Relaxed structures: AlVC2

In AlVC2, one V atom in 8 (4-fold site) was replaced by Ti or Mo. All runs used one cell of 32 atoms, in which the atoms and the lattice relaxed.

Ti substituting for V (4-fold site) in AlVC2 (P3m1), 1 in 8, relaxed in PBEsol (VASP):
{"group": "P3m1", "cell": {"a": 6.808, "c": 8.404}, "sites": [["Al", "1b", "1/3", "2/3", 0.4634], ["Al", "1c", "2/3", "1/3", 0.2265], ["Al", "3d", 0.1685, 0.3371, 0.2292], ["Al", "3d", 0.3344, 0.1672, 0.4558], ["C", "1a", 0, 0, 0.7389], ["C", "1b", "1/3", "2/3", 0.1909], ["C", "1c", "2/3", "1/3", 0.4789], ["C", "1c", "2/3", "1/3", 0.9572], ["C", "3d", 0.1668, 0.3336, 0.4791], ["C", "3d", 0.175, 0.3501, 0.9572], ["C", "3d", 0.3313, 0.1656, 0.19], ["C", "3d", 0.501, 0.0019, 0.7357], ["Ti", "1a", 0, 0, 0.9925], ["V", "1c", "2/3", "1/3", 0.7229], ["V", "3d", 0.1663, 0.3327, 0.7214], ["V", "3d", 0.5004, 0.0009, 0.977]]}

Mo substituting for V (4-fold site) in AlVC2 (P3m1), 1 in 8, relaxed in PBEsol (VASP):
{"group": "P3m1", "cell": {"a": 6.812, "c": 8.391}, "sites": [["Al", "1b", "1/3", "2/3", 0.4602], ["Al", "1c", "2/3", "1/3", 0.2248], ["Al", "3d", 0.1683, 0.3365, 0.2302], ["Al", "3d", 0.3335, 0.1668, 0.4561], ["C", "1a", 0, 0, 0.7347], ["C", "1b", "1/3", "2/3", 0.1922], ["C", "1c", "2/3", "1/3", 0.4768], ["C", "1c", "2/3", "1/3", 0.9581], ["C", "3d", 0.1665, 0.3331, 0.4795], ["C", "3d", 0.1695, 0.3391, 0.9591], ["C", "3d", 0.3304, 0.1652, 0.1876], ["C", "3d", 0.5002, 0.0005, 0.738], ["Mo", "1a", 0, 0, 0.9835], ["V", "1c", "2/3", "1/3", 0.7225], ["V", "3d", 0.1672, 0.3344, 0.7225], ["V", "3d", 0.5009, 0.0018, 0.9787]]}
